Relaxed structures: SnGeSi4

Shear strain was applied to SnGeSi4 between [110] and [001]. The strain is the decrease of the right angle between them, in hundredths of a radian. Only the atoms relaxed in the strained cells.

SnGeSi4 (I-4m2), relaxed in r2SCAN (VASP):
{"group": "I-4m2", "cell": {"a": 3.994, "c": 17.055}, "sites": [["Ge", "2c", 0, 0.5, 0.25], ["Si", "4e", 0, 0, 0.1694], ["Si", "4f", 0, 0.5, 0.5934], ["Sn", "2b", 0, 0, 0.5]]}

SnGeSi4 (I-4m2), relaxed in GAM (VASP):
{"group": "I-4m2", "cell": {"a": 4.012, "c": 17.157}, "sites": [["Ge", "2c", 0, 0.5, 0.25], ["Si", "4e", 0, 0, 0.1684], ["Si", "4f", 0, 0.5, 0.5938], ["Sn", "2b", 0, 0, 0.5]]}

SnGeSi4 (I-4m2), relaxed in WC (GPAW):
{"group": "I-4m2", "cell": {"a": 3.993, "c": 17.026}, "sites": [["Ge", "2c", 0, 0.5, 0.25], ["Si", "4e", 0, 0, 0.1692], ["Si", "4f", 0, 0.5, 0.5932], ["Sn", "2b", 0, 0, 0.5]]}

SnGeSi4 (I-4m2), +1.2% shear strain between [110] and [001], relaxed in r2SCAN (VASP):
{"group": "C2", "cell": {"a": 5.649, "b": 5.649, "c": 8.951, "beta": 107.71}, "sites": [["Ge", "2b", 0, 0.7491, 0.5], ["Si", "4c", 0.1559, 0.2493, 0.8133], ["Si", "4c", 0.1698, 0.0002, 0.3388], ["Sn", "2a", 0, 0.502, 0]]}

SnGeSi4 (I-4m2), +1.2% shear strain between [110] and [001], relaxed in PBEsol (VASP):
{"group": "C2", "cell": {"a": 5.642, "b": 5.641, "c": 8.93, "beta": 107.72}, "sites": [["Ge", "2b", 0, 0.7493, 0.5], ["Si", "4c", 0.1557, 0.2491, 0.8133], ["Si", "4c", 0.1701, 0.0002, 0.3389], ["Sn", "2a", 0, 0.5021, 0]]}

SnGeSi4 (I-4m2), +1.2% shear strain between [110] and [001], relaxed in GAM (VASP):
{"group": "C2", "cell": {"a": 5.674, "b": 5.674, "c": 9.003, "beta": 107.68}, "sites": [["Ge", "2b", 0, 0.7496, 0.5], ["Si", "4c", 0.1557, 0.2491, 0.8123], ["Si", "4c", 0.1689, 0.0004, 0.3369], ["Sn", "2a", 0, 0.5014, 0]]}

SnGeSi4 (I-4m2), +1.2% shear strain between [110] and [001], relaxed in WC (SIESTA):
{"group": "C2", "cell": {"a": 5.682, "b": 5.681, "c": 8.99, "beta": 107.73}, "sites": [["Ge", "2b", 0, 0.7493, 0.5], ["Si", "4c", 0.1559, 0.2491, 0.8135], ["Si", "4c", 0.1698, 0.0003, 0.3384], ["Sn", "2a", 0, 0.5019, 0]]}

SnGeSi4 (I-4m2), +2.4% shear strain between [110] and [001], relaxed in r2SCAN (VASP):
{"group": "C2", "cell": {"a": 5.649, "b": 5.649, "c": 8.919, "beta": 107.08}, "sites": [["Ge", "2b", 0, 0.7484, 0.5], ["Si", "4c", 0.1551, 0.2484, 0.8133], ["Si", "4c", 0.1704, 0.0004, 0.3388], ["Sn", "2a", 0, 0.5039, 0]]}

SnGeSi4 (I-4m2), +2.4% shear strain between [110] and [001], relaxed in PBEsol (VASP):
{"group": "C2", "cell": {"a": 5.642, "b": 5.641, "c": 8.898, "beta": 107.1}, "sites": [["Ge", "2b", 0, 0.7486, 0.5], ["Si", "4c", 0.1547, 0.2482, 0.8133], ["Si", "4c", 0.1708, 0.0004, 0.3389], ["Sn", "2a", 0, 0.5042, 0]]}

SnGeSi4 (I-4m2), +2.4% shear strain between [110] and [001], relaxed in GAM (VASP):
{"group": "C2", "cell": {"a": 5.674, "b": 5.674, "c": 8.971, "beta": 107.06}, "sites": [["Ge", "2b", 0, 0.7491, 0.5], ["Si", "4c", 0.1554, 0.2482, 0.8123], ["Si", "4c", 0.1693, 0.0009, 0.3369], ["Sn", "2a", 0, 0.5027, 0]]}

SnGeSi4 (I-4m2), +2.4% shear strain between [110] and [001], relaxed in WC (SIESTA):
{"group": "C2", "cell": {"a": 5.682, "b": 5.681, "c": 8.958, "beta": 107.11}, "sites": [["Ge", "2b", 0, 0.7485, 0.5], ["Si", "4c", 0.155, 0.2482, 0.8135], ["Si", "4c", 0.1704, 0.0005, 0.3384], ["Sn", "2a", 0, 0.5041, 0]]}

SnGeSi4 (I-4m2), +3.6% shear strain between [110] and [001], relaxed in r2SCAN (VASP):
{"group": "C2", "cell": {"a": 5.65, "b": 5.649, "c": 8.887, "beta": 106.46}, "sites": [["Ge", "2b", 0, 0.7478, 0.5], ["Si", "4c", 0.1543, 0.2475, 0.8133], ["Si", "4c", 0.171, 0.0007, 0.3388], ["Sn", "2a", 0, 0.5058, 0]]}

SnGeSi4 (I-4m2), +3.6% shear strain between [110] and [001], relaxed in PBEsol (VASP):
{"group": "C2", "cell": {"a": 5.642, "b": 5.641, "c": 8.867, "beta": 106.48}, "sites": [["Ge", "2b", 0, 0.7479, 0.5], ["Si", "4c", 0.1537, 0.2472, 0.8133], ["Si", "4c", 0.1715, 0.0006, 0.3388], ["Sn", "2a", 0, 0.5064, 0]]}

SnGeSi4 (I-4m2), +3.6% shear strain between [110] and [001], relaxed in GAM (VASP):
{"group": "C2", "cell": {"a": 5.675, "b": 5.674, "c": 8.939, "beta": 106.43}, "sites": [["Ge", "2b", 0, 0.7485, 0.5], ["Si", "4c", 0.1549, 0.2474, 0.8124], ["Si", "4c", 0.1697, 0.0012, 0.3368], ["Sn", "2a", 0, 0.5042, 0]]}

SnGeSi4 (I-4m2), +3.6% shear strain between [110] and [001], relaxed in WC (GPAW):
{"group": "C2", "cell": {"a": 5.648, "b": 5.647, "c": 8.874, "beta": 106.48}, "sites": [["Ge", "2b", 0, 0.7478, 0.5], ["Si", "4c", 0.154, 0.2473, 0.8137], ["Si", "4c", 0.1711, 0.0006, 0.3383], ["Sn", "2a", 0, 0.5064, 0]]}
